Relaxed structures: ZrTiO4

Films of ZrTiO4 with (110) faces were cut to different thicknesses. Each has the bulk's composition, and bare surfaces. Indices refer to the conventional cell of the ordered crystal (Pmc21). The in-plane lattice was held at the bulk's, and all atoms relaxed.

The (110) surface of ZrTiO4 (Pmc21), 3.6 Å film, relaxed in PBEsol (Quantum ESPRESSO):
12
Lattice="6.1261 0 0 0 10.1242 0 0 0 15.5101" pbc="T T F"
O 3.062 4.206 6.5
O 0.001 8.849 6.5
Zr 0 0.253 7.755
O 1.532 1.465 7.756
O 4.595 1.465 7.754
Zr 3.063 2.677 7.755
Ti 3.063 5.533 7.755
O 1.531 6.527 7.756
O 4.595 6.527 7.755
Ti 0 7.522 7.755
O 3.064 4.206 9.01
O -0.001 8.849 9.01

The (110) surface of ZrTiO4 (Pmc21), 7.1 Å film, relaxed in PBEsol (Quantum ESPRESSO):
24
Lattice="6.1261 0 0 0 10.1242 0 0 0 19.0754" pbc="T T F"
O 3.024 4.214 6.617
O 6.119 8.774 6.613
O 4.708 1.39 7.426
O 1.617 1.244 7.48
Zr 3.11 2.493 7.528
O 4.522 6.396 7.631
O 1.475 6.348 7.659
Ti 6.078 7.358 7.694
Zr 0.039 0.199 7.917
Ti 3.018 5.46 7.992
O 3.082 3.694 9.104
O 6.089 8.499 9.122
O 0.019 0.702 9.971
O 3.026 6.021 9.953
Ti 6.081 9.059 11.083
Zr 3.103 4.196 11.158
Ti 3.015 7.162 11.382
O 1.459 8.123 11.445
O 4.539 8.172 11.416
Zr 0.046 1.903 11.548
O 1.645 3.005 11.65
O 4.681 3.151 11.595
O 6.088 0.181 12.458
O 3.056 5.746 12.463

The (110) surface of ZrTiO4 (Pmc21), 10.7 Å film, relaxed in PBEsol (Quantum ESPRESSO):
36
Lattice="6.1261 0 0 0 10.1242 0 0 0 22.6407" pbc="T T F"
O 3.029 4.198 6.653
O 6.064 8.745 6.659
O 1.362 1.306 7.363
Zr 2.936 2.435 7.499
O 4.467 1.227 7.648
O 4.462 6.348 7.652
Ti 6.013 7.299 7.708
O 1.435 6.306 7.766
Zr 6.047 0.148 7.994
Ti 2.966 5.406 8.066
O 2.804 3.611 9.079
O 5.948 8.411 9.143
O 0.236 0.522 10.061
O 3.185 5.876 10.103
O 5.15 3.203 10.961
Zr 3.381 3.99 11.028
Ti 0.115 8.925 11.045
O 1.664 8.031 11.181
O 4.727 7.954 11.46
Zr 0.318 1.87 11.612
Ti 3.178 7.06 11.596
O 2.087 2.657 11.68
O 0.122 10.109 12.538
O 3.299 5.339 12.579
O 2.884 7.574 13.498
O 5.867 2.25 13.562
Ti 6.029 0.454 14.575
Zr 2.984 5.713 14.646
Ti 2.95 8.686 14.932
O 4.498 9.679 14.875
O 1.404 4.633 14.993
O 1.399 9.636 14.989
Zr 5.999 3.426 15.142
O 4.425 4.555 15.277
O 6.092 1.663 15.988
O 3 7.24 15.981
